Monoclinic Cu2AgTeS3Cl from first principles

Cu2AgTeS3Cl was built from Cu3TeS3Cl (R3m) by replacing 33.3% of the Cu by Ag in an ordered pattern.

Method
The geometry is from PBE (GPAW, 550 eV cutoff) under symmetry constraints. Single-point runs followed with the hybrid r2SCAN0 (VASP). Values from the machine-learned potential PET-OMat-S+D3(BJ) follow a separate relaxation.

Computing times, on virtual CPUs of a shared server
Method | k-points | One run
PBE (GPAW) | 5×5×5 | 3.1 min on 2 CPUs
rSCAN (GPAW) | 5×5×5 | 3.5 min on 4 CPUs
r2SCAN0 (VASP) | 3×3×3 | not given
PET-OMat-S+D3(BJ) | n/a | under 1 s on 1 CPU
One run is the wall time to compute the 8-atom cell from scratch, at fixed geometry with those k-points, plus any analysis of its bands, orbitals and charges, which differs between methods.

The r2SCAN0 k-mesh misses a band edge, which was reached by a step of 0.08 eV along the PBE bands. Spin-orbit coupling is left out of the properties listed below, though the crystal holds Te. The formation energy's elemental references include the S8 molecule.

Structure
The crystal is monoclinic (Cm). Its primitive cell in POSCAR format:
Cu2AgTeS3Cl
1.0
3.7355 2.326 3.5333
-3.7449 2.1621 3.6479
-0.1466 -4.398 3.5333
S Cl Ag Cu Te
3 1 1 2 1
Direct
0.0286 0.0339 0.55
0.55 0.0339 0.0286
0.0088 0.5031 0.0088
0.4508 0.4118 0.4508
0.2048 0.8086 0.2048
0.8024 0.2286 0.24
0.24 0.2286 0.8024
0.7419 0.7787 0.7419

Te has 3 S at 2.42 to 2.46 Å.

Properties
Property | PBE | r2SCAN0 | PET-OMat-S+D3(BJ)
Band gap (eV) | 0.82 | 2.68 | n/a
Formation energy (eV/atom) | −0.219 | n/a | −0.280
Volume per atom (Å³) | 22.16 | n/a | 20.73
Bulk modulus (GPa) | n/a | n/a | 55

In PBE the gap is nearly direct; the valence edge is mainly Cu d and S p; the conduction edge is mainly S p, Te p and Cu d.

Stability
At 0 K, PET-OMat-S+D3(BJ) finds no imaginary vibration in a supercell of 64 atoms.